Crystal record: Mg3Co5O8 (Pm)

This crystal was derived from Mg3Zn5O8 (Pm; itself made from ZnO by substitution) by replacing Zn by Co.

VASP relaxed the cell in PBEsol, with PBE PAW potentials (O, Mg, Co), a 520 eV cutoff, Gaussian smearing of 0.1 eV. A copy was also relaxed with the machine-learned potential SevenNet-0.

Computing times, on virtual CPUs of a shared server
Method | k-points | One run
PBEsol (VASP) | 4×9×4 | 3.8 min on 12 CPUs
SevenNet-0 | n/a | under 1 s on 1 CPU
One run is the wall time to compute the 16-atom cell from scratch, at fixed geometry with those k-points, plus any analysis of its bands, orbitals and charges, which differs between methods.

PBEsol often misses the gap of magnetic compounds like this one. Bulk Mg3Co5O8 was computed with parallel spins. At its relaxed geometry under PBEsol, the lower of two antiparallel starts ends about 25 meV per magnetic atom lower, so the moment, gap and stability given are not the ground state's.

Formation energy (eV/atom): PBEsol gives −1.399
Spin moment per atom (μB): PBEsol gives 0.94
Volume per atom (Å³): PBEsol gives 11.13, SevenNet-0 gives 12.28
Bulk modulus (GPa): SevenNet-0 gives 113

It has no band gap in PBEsol.

At 0 K, SevenNet-0 finds no imaginary vibration in a supercell of 64 atoms.

The crystal is monoclinic (Pm). Its primitive cell in POSCAR format:
Mg3Co5O8
1.0
7.4711 0 -0.1845
0 3.1796 0
-0.7139 0 7.5129
O Mg Co
8 3 5
Direct
0.4952 0.5 0.6431
0.5962 0 0.9609
0.1988 0 0.8928
0.3948 0.5 0.2329
0.9744 0.5 0.16
0.1621 0 0.4948
0.7444 0 0.3692
0.8889 0.5 0.7005
0.6064 0.5 0.4198
0.1756 0.5 0.3519
0.3606 0 0.6972
0.7003 0.5 0.8519
0.8178 0 0.1183
0.3886 0 0.0875
0.9283 0 0.5696
0.0464 0.5 0.9281

Mg has 4 O at 1.93 to 2.02 Å; Co has 4 O at 1.89 to 2.06 Å.